Computed properties of MnAg3Zn4 (P4/mmm)

The starting structure is a calculated one from the Alexandria database (agm005988491).

Method
PBEsol: plane-wave DFT (VASP), gave the structure
MACE-MPA-0: machine-learned potential, relaxed for itself

Computing times, on virtual CPUs of a shared AMD EPYC server
Method | k-points | One run
PBEsol (VASP) | 13×13×3 | not given
TPSS (Quantum ESPRESSO) | 13×13×3 | 25 min on 16 CPUs
MACE-MPA-0 | n/a | under 1 s on 1 CPU
PBEsol+DMFT (w2dynamics) | 12×12×2 | not given
One run is the wall time to compute the 8-atom cell from scratch, at fixed geometry with those k-points, plus any analysis of its bands, orbitals and charges, which differs between methods. DMFT's k-points and times are for primitive cells, which can have fewer atoms, and one run covers its bands and all the iterations of its loop.

The formation energy's elemental references include antiferromagnetic fcc Mn. The anisotropy is the energy with the spins across an axis, as a mean over such directions, less that with them along it. Here that axis is the crystal's main axis of symmetry. It is the spin-orbit part alone, with no dipolar or shape energy, for a perfectly ordered crystal at 0 K, from the magnetic force theorem on a finer k-mesh than the one listed (in the first method, 23×23×5). In tests on 17 metals, PBEsol gave the measured sign for 16, but came within a factor of two for only 10. The spins were started parallel, and another order may lie lower.

Structure
data_MnAg3Zn4
_symmetry_space_group_name_H-M 'P4/mmm'
_symmetry_Int_Tables_number 123
_cell_length_a 2.809
_cell_length_b 2.809
_cell_length_c 14.794
_cell_angle_alpha 90
_cell_angle_beta 90
_cell_angle_gamma 90
loop_
_atom_site_label
_atom_site_fract_x
_atom_site_fract_y
_atom_site_fract_z
Mn1 0 0 0
Zn1 0.5 0.5 0.1112
Zn2 0.5 0.5 0.37
Ag1 0 0 0.5
Ag2 0 0 0.2409

Properties
Property | Method and value
Formation energy (eV/atom) | PBEsol gives −0.020, MACE-MPA-0 gives −0.032
Spin moment per atom (μB) | PBEsol gives 0.33
Volume per atom (Å³) | PBEsol gives 14.59, MACE-MPA-0 gives 15.50
Magnetocrystalline anisotropy (positive for an easy axis), in meV/atom | PBEsol gives 0.060

It has no band gap in PBEsol. Dynamical mean-field theory (PBEsol+DMFT in w2dynamics; U = 6 eV and J = 0.76 eV on Mn d) describes the paramagnet at 600 K. Such results depend on U and J. The paramagnet is a bad metal, in which d electrons of Mn scatter too strongly to form quasiparticles, so it has no mass enhancement. It has unscreened d moments of up to 2.8 μB.

Stability
At 0 K, MACE-MPA-0 finds no imaginary vibration in a supercell of 32 atoms.